Relaxed structures: KSe

One point defect at a time was put into KSe: K vacancy (site 1 of 2); Se vacancy (site 1 of 2); K interstitial. The perfect cell has 36 atoms. Its lattice was held, and the atoms relaxed.

KSe (P-62m), relaxed in r2SCAN:
{"group": "P-62m", "cell": {"a": 8.919, "c": 6.048}, "sites": [["K", "3f", 0, 0.6491, 0], ["K", "3g", 0, 0.3148, 0.5], ["Se", "2e", 0, 0, 0.1992], ["Se", "4h", "1/3", "2/3", 0.2996]]}

KSe (P-62m), relaxed in PBEsol:
{"group": "P-62m", "cell": {"a": 8.899, "c": 5.815}, "sites": [["K", "3f", 0, 0.681, 0], ["K", "3g", 0, 0.3471, 0.5], ["Se", "2e", 0, 0, 0.2923], ["Se", "4h", "1/3", "2/3", 0.2087]]}

A neutral K vacancy (site 1 of 2) in KSe (P-62m), 36-atom cell, spin-polarized, relaxed in r2SCAN:
35
Lattice="4.4593 -7.7238 -6.0478 -8.9187 0 -6.0478 4.4593 7.7238 -6.0478" pbc="T T T"
Se -0.064 0 -16.31
Se -0.044 0 -13.914
K -1.429 -2.381 -12.084
K 2.77 0 -12.1
K -1.429 2.381 -12.084
Se 0.067 -5.058 -10.944
Se -4.479 -2.567 -10.86
Se 4.464 -2.567 -10.893
Se -4.479 2.567 -10.86
Se 4.464 2.567 -10.893
Se 0.067 5.058 -10.944
Se -0.027 0 -10.248
K -2.833 -5.127 -9.212
K -2.833 5.127 -9.212
K 1.579 -2.7 -9.064
K 5.756 0 -9.069
K 1.579 2.7 -9.064
K -3.209 0 -8.927
Se 0.002 0 -7.849
Se 0.001 -5.175 -7.262
Se -4.364 -2.725 -7.275
Se -4.364 2.725 -7.275
Se 0.001 5.175 -7.262
Se 4.444 -2.575 -7.231
Se 4.444 2.575 -7.231
K -1.351 -2.452 -6.059
K -1.351 2.452 -6.059
K 3.051 -5.306 -6.038
K 2.79 0 -6.014
K 3.051 5.306 -6.038
Se -0.048 0 -4.255
K -3.226 0 -3.161
K 1.596 -2.625 -2.885
K 1.596 2.625 -2.885
Se -0.116 0 -1.861

A neutral K vacancy (site 1 of 2) in KSe (P-62m), 36-atom cell, spin-polarized, relaxed in PBEsol:
35
Lattice="4.4493 -7.7065 -5.8153 -8.8987 0 -5.8153 4.4493 7.7065 -5.8153" pbc="T T T"
Se -0.024 0 -15.778
Se -0.049 0 -13.375
K -1.439 -2.383 -11.611
K 2.792 0 -11.643
K -1.439 2.383 -11.611
Se 0.069 -5.03 -10.511
Se 0.069 5.03 -10.511
Se 4.449 -2.551 -10.418
Se -4.487 -2.521 -10.378
Se -4.487 2.521 -10.378
Se 4.449 2.551 -10.418
Se -0.013 0 -9.888
K -2.81 -5.154 -8.895
K -2.81 5.154 -8.895
K 1.555 -2.673 -8.714
K 5.782 0 -8.734
K 1.555 2.673 -8.714
K -3.209 0 -8.527
Se -0.037 0 -7.484
Se -4.306 -2.811 -7.088
Se -4.306 2.811 -7.088
Se 0.007 -5.17 -7.024
Se 4.447 -2.583 -6.99
Se 4.447 2.583 -6.99
Se 0.007 5.17 -7.024
K 3.008 -5.237 -5.781
K -1.359 -2.495 -5.811
K 2.814 0 -5.808
K -1.359 2.495 -5.811
K 3.008 5.237 -5.781
Se -0.022 0 -4.119
K -3.224 0 -3.083
K 1.592 -2.567 -2.717
K 1.592 2.567 -2.717
Se -0.202 0 -1.726

A neutral Se vacancy (site 1 of 2) in KSe (P-62m), 36-atom cell, relaxed in r2SCAN:
{"group": "R3m", "cell": {"a": 15.448, "c": 18.143}, "sites": [["K", "9b", 0.0882, 0.5441, 0.8349], ["K", "9b", 0.0996, 0.5498, 0.1684], ["K", "9b", 0.0997, 0.5499, 0.5026], ["K", "9b", 0.1982, 0.0991, 0.3217], ["K", "9b", 0.202, 0.101, 0.0133], ["K", "9b", 0.21, 0.105, 0.669], ["Se", "3a", 0, 0, 0.1751], ["Se", "3a", 0, 0, 0.4334], ["Se", "3a", 0, 0, 0.5664], ["Se", "3a", 0, 0, 0.7724], ["Se", "3a", 0, 0, 0.9054], ["Se", "18c", 0.0036, 0.3358, 0.0683], ["Se", "18c", 0.0038, 0.3357, 0.6017]]}

A neutral Se vacancy (site 1 of 2) in KSe (P-62m), 36-atom cell, relaxed in PBEsol:
{"group": "R3m", "cell": {"a": 15.413, "c": 17.446}, "sites": [["K", "9b", 0.0899, 0.5449, 0.8351], ["K", "9b", 0.102, 0.551, 0.169], ["K", "9b", 0.1025, 0.5512, 0.502], ["K", "9b", 0.2011, 0.1005, 0.3216], ["K", "9b", 0.2034, 0.1017, 0.0143], ["K", "9b", 0.2131, 0.1066, 0.6691], ["Se", "3a", 0, 0, 0.1727], ["Se", "3a", 0, 0, 0.4309], ["Se", "3a", 0, 0, 0.5695], ["Se", "3a", 0, 0, 0.7687], ["Se", "3a", 0, 0, 0.9073], ["Se", "18c", 0.0043, 0.3363, 0.0711], ["Se", "18c", 0.0047, 0.3369, 0.599]]}

A neutral K interstitial in KSe (P-62m), 36-atom cell, spin-polarized, relaxed in r2SCAN:
37
Lattice="4.4593 -7.7238 -6.0478 -8.9187 0 -6.0478 4.4593 7.7238 -6.0478" pbc="T T T"
Se -0.067 -0.117 -16.359
Se -0.037 -0.064 -13.946
K -1.412 -2.446 -12.355
K 2.839 0.008 -12.122
K -1.413 2.463 -12.122
Se 4.502 -2.558 -10.896
Se -4.466 2.62 -10.896
Se -0.053 -5.067 -10.78
Se -4.361 -2.579 -10.78
Se 4.456 2.582 -10.835
Se 0.008 5.15 -10.835
Se -0.036 -0.062 -10.269
K -3.062 -5.304 -9.122
K 1.833 -2.719 -9.073
K 5.745 -0.003 -9.107
K -3.271 0.228 -9.073
K 1.555 2.693 -9.052
K -2.876 4.974 -9.107
K -1.518 -2.629 -9.027
Se -0.033 -0.057 -7.851
Se -0.057 -5.049 -7.316
Se -4.345 -2.574 -7.316
Se 4.492 -2.574 -7.255
Se -4.475 2.603 -7.255
Se 4.472 2.573 -7.347
Se -0.008 5.159 -7.347
K 3.034 5.255 -6.131
K 3.026 -5.261 -6.04
K -6.069 -0.01 -6.04
K 2.865 0.004 -6.034
K -1.429 2.483 -6.034
K -1.397 -2.419 -5.689
Se 0.043 0.074 -4.207
K 1.627 -2.694 -2.989
K -3.146 0.062 -2.989
K 1.591 2.756 -3.044
Se 0.023 0.04 -1.799

A neutral K interstitial in KSe (P-62m), 36-atom cell, spin-polarized, relaxed in PBEsol:
37
Lattice="4.4493 -7.7065 -5.8153 -8.8987 0 -5.8153 4.4493 7.7065 -5.8153" pbc="T T T"
Se -0.068 -0.117 -15.772
Se -0.02 -0.035 -13.352
K -1.431 -2.478 -11.95
K 2.873 0.003 -11.648
K -1.434 2.49 -11.648
Se 4.501 -2.554 -10.416
Se -4.462 2.621 -10.416
Se -0.053 -5.054 -10.333
Se -4.351 -2.573 -10.333
Se 4.452 2.568 -10.347
Se -0.002 5.139 -10.347
Se -0.046 -0.08 -9.922
K -3.058 -5.296 -8.782
K 5.772 0.003 -8.753
K -2.884 5 -8.753
K 1.79 -2.688 -8.734
K -1.512 -2.618 -8.681
K -3.223 0.206 -8.734
K 1.524 2.64 -8.695
Se -0.047 -0.082 -7.495
Se -0.06 -5.038 -7.071
Se -4.333 -2.571 -7.071
Se 4.457 2.58 -7.121
Se 0.005 5.15 -7.121
Se 4.474 -2.567 -7.049
Se -4.46 2.591 -7.049
K 3.011 5.215 -5.893
K 3.002 -5.216 -5.808
K -6.019 -0.008 -5.808
K 2.895 0.008 -5.811
K -1.44 2.511 -5.811
K -1.418 -2.456 -5.402
Se 0.045 0.079 -4.098
K 1.62 -2.656 -2.869
K -3.11 0.075 -2.869
K 1.566 2.712 -2.935
Se 0.027 0.046 -1.681
